Relaxed structures: Si

Biaxial strain was applied to pure Si in the (10-10) plane. Positive strain is tensile. The atoms and the rest of the lattice relaxed, so that the only stress is the imposed one.

Si (P63/mmc), -3% biaxial strain in the (10-10) plane, relaxed in PBE (GPAW):
{"group": "Cmcm", "cell": {"a": 3.74, "b": 6.781, "c": 6.18}, "sites": [["Si", "8f", 0, 0.3357, 0.5614]]}

Si (P63/mmc), -3% biaxial strain in the (10-10) plane, relaxed in WC (SIESTA):
{"group": "Cmcm", "cell": {"a": 3.731, "b": 6.773, "c": 6.167}, "sites": [["Si", "8f", 0, 0.3358, 0.5613]]}

Si (P63/mmc), -1.5% biaxial strain in the (10-10) plane, relaxed in PBE (GPAW):
{"group": "Cmcm", "cell": {"a": 3.797, "b": 6.726, "c": 6.276}, "sites": [["Si", "8f", 0, 0.3344, 0.5622]]}

Si (P63/mmc), -1.5% biaxial strain in the (10-10) plane, relaxed in WC (SIESTA):
{"group": "Cmcm", "cell": {"a": 3.789, "b": 6.715, "c": 6.263}, "sites": [["Si", "8f", 0, 0.3345, 0.5622]]}

Si (P63/mmc), +1.5% biaxial strain in the (10-10) plane, relaxed in PBE (GPAW):
{"group": "Cmcm", "cell": {"a": 3.913, "b": 6.634, "c": 6.467}, "sites": [["Si", "8f", 0, 0.3323, 0.5635]]}

Si (P63/mmc), +1.5% biaxial strain in the (10-10) plane, relaxed in WC (SIESTA):
{"group": "Cmcm", "cell": {"a": 3.905, "b": 6.616, "c": 6.454}, "sites": [["Si", "8f", 0, 0.3322, 0.5636]]}

Si (P63/mmc), +3% biaxial strain in the (10-10) plane, relaxed in PBE (GPAW):
{"group": "Cmcm", "cell": {"a": 3.971, "b": 6.595, "c": 6.562}, "sites": [["Si", "8f", 0, 0.3314, 0.5639]]}

Si (P63/mmc), +3% biaxial strain in the (10-10) plane, relaxed in WC (SIESTA):
{"group": "Cmcm", "cell": {"a": 3.962, "b": 6.573, "c": 6.549}, "sites": [["Si", "8f", 0, 0.3312, 0.564]]}

Si (P63/mmc), +3% biaxial strain in the (10-10) plane, other dimensions held, relaxed in PBE (GPAW):
{"group": "Cmcm", "cell": {"a": 3.971, "b": 6.677, "c": 6.562}, "sites": [["Si", "8f", 0, 0.3321, 0.5635]]}

Si (P63/mmc), +3% biaxial strain in the (10-10) plane, other dimensions held, relaxed in WC (SIESTA):
{"group": "Cmcm", "cell": {"a": 3.962, "b": 6.663, "c": 6.549}, "sites": [["Si", "8f", 0, 0.332, 0.5636]]}
